Relaxed structures: Mn4NiC2As

Biaxial strain was applied to Mn4NiC2As in the (11-20) plane. Positive strain is tensile. Indices refer to the conventional cell of the ordered crystal (P-6m2). The atoms and the rest of the lattice relaxed, so that the only stress is the imposed one.

Mn4NiC2As (P-6m2), spin-polarized, relaxed in PBEsol (our DFT code):
{"group": "P-6m2", "cell": {"a": 2.889, "c": 11.538}, "sites": [["As", "1b", 0, 0, 0.5], ["C", "2h", "1/3", "2/3", 0.2506], ["Mn", "2g", 0, 0, 0.165], ["Mn", "2i", "2/3", "1/3", 0.3422], ["Ni", "1e", "2/3", "1/3", 0]]}

Mn4NiC2As (P-6m2), spin-polarized, relaxed in r2SCAN (VASP) (doubtful):
{"group": "P-6m2", "cell": {"a": 2.926, "c": 11.996}, "sites": [["As", "1b", 0, 0, 0.5], ["C", "2h", "1/3", "2/3", 0.2494], ["Mn", "2g", 0, 0, 0.1589], ["Mn", "2i", "2/3", "1/3", 0.3413], ["Ni", "1e", "2/3", "1/3", 0]]}

Mn4NiC2As (P-6m2), -0.8% biaxial strain in the (11-20) plane, spin-polarized, relaxed in PBEsol (our DFT code):
{"group": "Amm2", "cell": {"a": 11.446, "b": 2.909, "c": 4.963}, "sites": [["As", "2b", 0.5, 0, 0.3355], ["C", "4c", 0.2503, 0, 0.6669], ["Mn", "4c", 0.1645, 0, 0.333], ["Mn", "4c", 0.3424, 0, 0.0007], ["Ni", "2a", 0, 0, 0.9967]]}

Mn4NiC2As (P-6m2), -0.8% biaxial strain in the (11-20) plane, spin-polarized, relaxed in r2SCAN (VASP) (doubtful):
{"group": "Amm2", "cell": {"a": 11.902, "b": 2.946, "c": 5.028}, "sites": [["As", "2b", 0.5, 0, 0.3356], ["C", "4c", 0.2498, 0, 0.667], ["Mn", "4c", 0.1593, 0, 0.3329], ["Mn", "4c", 0.3424, 0, 0.0006], ["Ni", "2a", 0, 0, 0.9967]]}

Mn4NiC2As (P-6m2), +0.8% biaxial strain in the (11-20) plane, spin-polarized, relaxed in PBEsol (our DFT code):
{"group": "Amm2", "cell": {"a": 11.63, "b": 2.869, "c": 5.043}, "sites": [["As", "2b", 0.5, 0, 0.6686], ["C", "4c", 0.2508, 0, 0.3335], ["Mn", "4c", 0.1654, 0, 0.6663], ["Mn", "4c", 0.3419, 0, 0.0006], ["Ni", "2a", 0, 0, 0.9972]]}

Mn4NiC2As (P-6m2), +0.8% biaxial strain in the (11-20) plane, spin-polarized, relaxed in r2SCAN (VASP) (doubtful):
{"group": "Amm2", "cell": {"a": 12.094, "b": 2.903, "c": 5.109}, "sites": [["As", "2b", 0.5, 0, 0.6693], ["C", "4c", 0.2488, 0, 0.3337], ["Mn", "4c", 0.1584, 0, 0.666], ["Mn", "4c", 0.3401, 0, 0.0004], ["Ni", "2a", 0, 0, 0.997]]}

Mn4NiC2As (P-6m2), +1.6% biaxial strain in the (11-20) plane, spin-polarized, relaxed in PBEsol (our DFT code):
{"group": "Amm2", "cell": {"a": 11.723, "b": 2.849, "c": 5.083}, "sites": [["As", "2b", 0.5, 0, 0.6703], ["C", "4c", 0.251, 0, 0.3337], ["Mn", "4c", 0.1658, 0, 0.666], ["Mn", "4c", 0.3416, 0, 0.0011], ["Ni", "2a", 0, 0, 0.9947]]}

Mn4NiC2As (P-6m2), +1.6% biaxial strain in the (11-20) plane, spin-polarized, relaxed in r2SCAN (VASP) (doubtful):
{"group": "Amm2", "cell": {"a": 12.19, "b": 2.881, "c": 5.149}, "sites": [["As", "2b", 0.5, 0, 0.6723], ["C", "4c", 0.2476, 0, 0.3342], ["Mn", "4c", 0.1574, 0, 0.6657], ["Mn", "4c", 0.3382, 0, 0.0011], ["Ni", "2a", 0, 0, 0.9924]]}

Mn4NiC2As (P-6m2), +1.6% biaxial strain in the (11-20) plane, other dimensions held, spin-polarized, relaxed in PBEsol (our DFT code):
{"group": "Amm2", "cell": {"a": 11.723, "b": 2.889, "c": 5.083}, "sites": [["As", "2b", 0.5, 0, 0.6685], ["C", "4c", 0.2512, 0, 0.3336], ["Mn", "4c", 0.1666, 0, 0.6664], ["Mn", "4c", 0.3416, 0, 0.0005], ["Ni", "2a", 0, 0, 0.9972]]}

Mn4NiC2As (P-6m2), +1.6% biaxial strain in the (11-20) plane, other dimensions held, spin-polarized, relaxed in r2SCAN (VASP) (doubtful):
{"group": "Amm2", "cell": {"a": 12.19, "b": 2.926, "c": 5.149}, "sites": [["As", "2b", 0.5, 0, 0.6697], ["C", "4c", 0.2466, 0, 0.3337], ["Mn", "4c", 0.157, 0, 0.6661], ["Mn", "4c", 0.3367, 0, 0.0006], ["Ni", "2a", 0, 0, 0.9961]]}
